Computed properties of CoSnH3 (Cmcm)

The starting structure is that of ZrCoH3 (Cmcm), with Zr replaced by Sn.

Structure relaxed by PBE+D3(BJ) in the program VASP.

Computing times, on virtual CPUs of a shared server
Method | k-points | One run
PBE+D3(BJ) (VASP) | 11×11×7 | 2.3 min on 2 CPUs
One run is the wall time to compute the 10-atom cell from scratch, at fixed geometry with those k-points, plus any analysis of its bands, orbitals and charges, which differs between methods.

A machine-learned potential finds that this structure, once disturbed, distorts and gains at least 5 meV per atom. The density of states is a broadened average over interpolated bands, and can be 20% or more from the value at the Fermi level itself. The properties listed below are for a state with no moment on Co. The k-mesh alone can make changes of about 3% in the density of states, so its trend here is hardly resolved.

The crystal is orthorhombic (Cmcm). Its primitive cell in JSON:
{"lattice_angstrom": [[0.0, -6.5878, -1.6184], [0.0, 6.5878, -1.6184], [4.6842, 0.0, 0.0]], "species": ["H", "H", "H", "H", "H", "H", "Co", "Co", "Sn", "Sn"], "fractional": [[0.5784, 0.4216, 0.75], [0.1839, 0.8161, 0.6517], [0.1839, 0.8161, 0.8483], [0.8161, 0.1839, 0.1517], [0.8161, 0.1839, 0.3483], [0.4216, 0.5784, 0.25], [0.0682, 0.9318, 0.75], [0.9318, 0.0682, 0.25], [0.6001, 0.3999, 0.25], [0.3999, 0.6001, 0.75]]}

Property | PBE+D3(BJ)
Formation energy (eV/atom) | 0.160
Volume per atom (Å³) | 9.99
Density of states at E_F (states/eV per atom) | 0.39

It has no band gap in PBE+D3(BJ), and the states at the Fermi level are mainly Co d.

In PBE+D3(BJ) it is unstable against its elements.